Relaxed structures: YSc4N5

Films of YSc4N5 with (001) faces were cut to different thicknesses. Each has the bulk's composition, and bare surfaces. The in-plane lattice was held at the bulk's, and all atoms relaxed.

YSc4N5 (I4/m), relaxed in PBE (VASP):
{"group": "I4/m", "cell": {"a": 7.271, "c": 4.618}, "sites": [["N", "2a", 0, 0, 0], ["N", "8h", 0.1032, 0.6913, 0.5], ["Sc", "8h", 0.0985, 0.6975, 0], ["Y", "2b", 0, 0, 0.5]]}

The (001) surface of YSc4N5 (I4/m), 4.6 Å film, relaxed in PBE (VASP):
20
Lattice="7.271 0 0 0 7.271 0 0 0 15.3088" pbc="T T F"
Y 0 0 6.344
N 2.234 0.756 6.571
Sc 4.319 1.484 6.625
N 6.515 2.234 6.571
Sc 1.484 2.952 6.625
N 3.635 3.635 6.633
Sc 5.787 4.319 6.625
N 0.756 5.037 6.571
Sc 2.952 5.787 6.625
N 5.037 6.515 6.571
N 0 0 8.676
Sc 2.151 0.683 8.683
N 4.391 1.401 8.738
Sc 6.588 2.151 8.683
N 1.401 2.88 8.738
N 5.87 4.391 8.738
Sc 0.683 5.12 8.683
N 2.88 5.87 8.738
Sc 5.12 6.588 8.683
Y 3.635 3.635 8.965

The (001) surface of YSc4N5 (I4/m), 6.9 Å film, relaxed in PBE (VASP):
30
Lattice="7.271 0 0 0 7.271 0 0 0 17.6177" pbc="T T F"
Y 0 0 6.427
N 3.635 3.635 6.51
N 2.243 0.741 6.583
Sc 4.321 1.446 6.61
N 6.53 2.243 6.583
Sc 1.446 2.95 6.61
Sc 5.825 4.321 6.61
N 0.741 5.028 6.583
Sc 2.95 5.825 6.61
N 5.028 6.53 6.583
N 0 0 8.809
Sc 2.161 0.709 8.809
N 4.381 1.403 8.809
Sc 6.562 2.161 8.809
N 1.403 2.89 8.809
Y 3.635 3.635 8.809
N 5.868 4.381 8.809
Sc 0.709 5.11 8.809
N 2.89 5.868 8.809
Sc 5.11 6.562 8.809
N 2.243 0.741 11.034
Sc 4.321 1.446 11.007
N 6.53 2.243 11.034
Sc 1.446 2.95 11.007
Sc 5.825 4.321 11.007
N 0.741 5.028 11.034
Sc 2.95 5.825 11.007
N 5.028 6.53 11.034
N 3.635 3.635 11.108
Y 0 0 11.191

The (001) surface of YSc4N5 (I4/m), 9.2 Å film, relaxed in PBE (VASP):
40
Lattice="7.271 0 0 0 7.271 0 0 0 19.9265" pbc="T T F"
Y 0 0 6.405
N 3.635 3.635 6.536
N 2.243 0.75 6.588
Sc 4.324 1.459 6.616
N 6.521 2.243 6.588
Sc 1.459 2.947 6.616
Sc 5.812 4.324 6.616
N 0.75 5.028 6.588
Sc 2.947 5.812 6.616
N 5.028 6.521 6.588
N 0 0 8.737
Sc 2.186 0.711 8.788
N 4.381 1.4 8.802
Sc 6.56 2.186 8.788
N 1.4 2.89 8.802
N 5.871 4.381 8.802
Sc 0.711 5.085 8.788
N 2.89 5.871 8.802
Sc 5.085 6.56 8.788
Y 3.635 3.635 8.86
Y 0 0 11.067
N 2.236 0.745 11.125
Sc 4.347 1.45 11.139
N 6.526 2.236 11.125
Sc 1.45 2.924 11.139
Sc 5.821 4.347 11.139
N 0.745 5.035 11.125
Sc 2.924 5.821 11.139
N 5.035 6.526 11.125
N 3.635 3.635 11.19
Sc 2.176 0.688 13.311
N 4.385 1.392 13.339
Sc 6.583 2.176 13.311
N 1.392 2.885 13.339
N 5.879 4.385 13.339
Sc 0.688 5.095 13.311
N 2.885 5.879 13.339
Sc 5.095 6.583 13.311
N 0 0 13.39
Y 3.635 3.635 13.522
